Relaxed structures: Fe7Ni3

In Fe7Ni3, every Fe atom was replaced by Mn, Co, Mo or Ru. Each began in the structure of Fe7Ni3, and the atoms and the lattice relaxed within its symmetry.

Mo7Ni3 (C2/m), held on the lattice of Fe7Ni3, relaxed in PBEsol:
{"group": "C2/m", "cell": {"a": 12.813, "b": 3.441, "c": 4.997, "beta": 101.01}, "sites": [["Mo", "2a", 0, 0, 0], ["Mo", "4i", 0.0974, 0.5, 0.2954], ["Mo", "4i", 0.104, 0.5, 0.7988], ["Mo", "4i", 0.2016, 0, 0.6058], ["Ni", "2c", 0, 0, 0.5], ["Ni", "4i", 0.2042, 0, 0.0957]]}
